Relaxed structures: Pt2Al3

In Pt2Al3, one Al atom in 18 (6-fold site) was replaced by Si, Ga or Cd. All runs used one cell of 30 atoms, in which the atoms and the lattice relaxed.

Si substituting for Al (6-fold site) in Pt2Al3 (P-3m1), 1 in 18, relaxed in PBE (VASP):
{"group": "P-31m", "cell": {"a": 7.316, "c": 10.499}, "sites": [["Al", "1b", 0, 0, 0.5], ["Al", "2c", "1/3", "2/3", 0], ["Al", "2d", "1/3", "2/3", 0.5], ["Al", "6k", 0, 0.3311, 0.3241], ["Al", "6k", 0, 0.3389, 0.8221], ["Pt", "6k", 0, 0.3267, 0.0832], ["Pt", "6k", 0, 0.3341, 0.5839], ["Si", "1a", 0, 0, 0]]}

Ga substituting for Al (6-fold site) in Pt2Al3 (P-3m1), 1 in 18, relaxed in PBE (VASP):
{"group": "P-31m", "cell": {"a": 7.34, "c": 10.496}, "sites": [["Al", "1b", 0, 0, 0.5], ["Al", "2c", "1/3", "2/3", 0], ["Al", "2d", "1/3", "2/3", 0.5], ["Al", "6k", 0, 0.3326, 0.3239], ["Al", "6k", 0, 0.3356, 0.823], ["Ga", "1a", 0, 0, 0], ["Pt", "6k", 0, 0.3334, 0.5834], ["Pt", "6k", 0, 0.3348, 0.0847]]}

Cd substituting for Al (6-fold site) in Pt2Al3 (P-3m1), 1 in 18, relaxed in PBE (VASP):
{"group": "P-31m", "cell": {"a": 7.385, "c": 10.52}, "sites": [["Al", "1b", 0, 0, 0.5], ["Al", "2c", "1/3", "2/3", 0], ["Al", "2d", "1/3", "2/3", 0.5], ["Al", "6k", 0, 0.3305, 0.8227], ["Al", "6k", 0, 0.3347, 0.3252], ["Cd", "1a", 0, 0, 0], ["Pt", "6k", 0, 0.3326, 0.5828], ["Pt", "6k", 0, 0.3471, 0.0886]]}
